Crystal record: LaIr3GeSi (P63/mmc)

This crystal was modelled from LaIr3GeSi (P-6m2; itself made from LaIr3Ge2 by substitution) by rearranging the Si and Ge atoms into a pattern of space group P63/mmc.

How was it computed?
Quantum ESPRESSO relaxed the cell in PBEsol, with GBRV 1.5 ultrasoft PBEsol pseudopotentials, cutoffs of 45 Ry for the orbitals and 360 Ry for the density, and Gaussian smearing of 0.1 eV. A copy was also relaxed with the machine-learned potential PET-OMat-S.

Computing times, on virtual CPUs of a shared server
Method | k-points | One run
PBEsol (Quantum ESPRESSO) | 7×7×4 | 2.6 min on 8 CPUs
r2SCAN (VASP) | 7×7×4 | not given
PET-OMat-S | n/a | under 1 s on 1 CPU
One run is the wall time to compute the 12-atom cell from scratch, at fixed geometry with those k-points, plus any analysis of its bands, orbitals and charges, which differs between methods.

The density of states is a broadened average over interpolated bands, and can be 20% or more from the value at the Fermi level itself. The k-mesh alone can make changes of about 3% in the density of states, so its trend here is hardly resolved.

Where are the atoms?
The crystal is hexagonal (P63/mmc). Its primitive cell in extended XYZ format, in Å:
12
Lattice="5.5986 0 0 -2.7993 4.8485 0 0 0 7.5017" pbc="T T T"
Si 0 0 0
Si 0 3.232 3.751
Ge 0 0 3.751
Ge 0 3.232 0
La 2.799 1.616 0
La 2.799 1.616 3.751
Ir 0 1.616 1.875
Ir 0 1.616 5.626
Ir 1.4 4.04 1.875
Ir 1.4 4.04 5.626
Ir -1.4 4.04 1.875
Ir -1.4 4.04 5.626

What does the calculation predict?
Property | Method and value
Formation energy (eV/atom) | PBEsol gives −0.803, PET-OMat-S gives −0.791
Volume per atom (Å³) | PBEsol gives 16.97, PET-OMat-S gives 17.55
Bulk modulus (GPa) | PET-OMat-S gives 184
Density of states within 0.4 eV of E_F (states/eV per atom) | PBEsol gives 0.29

It has no band gap in PBEsol.

What is known of its stability?
At 0 K, PET-OMat-S finds a vibration that is very soft or unstable. In PBEsol another ordering, of space group P6/mmm, lies 16 meV/atom lower.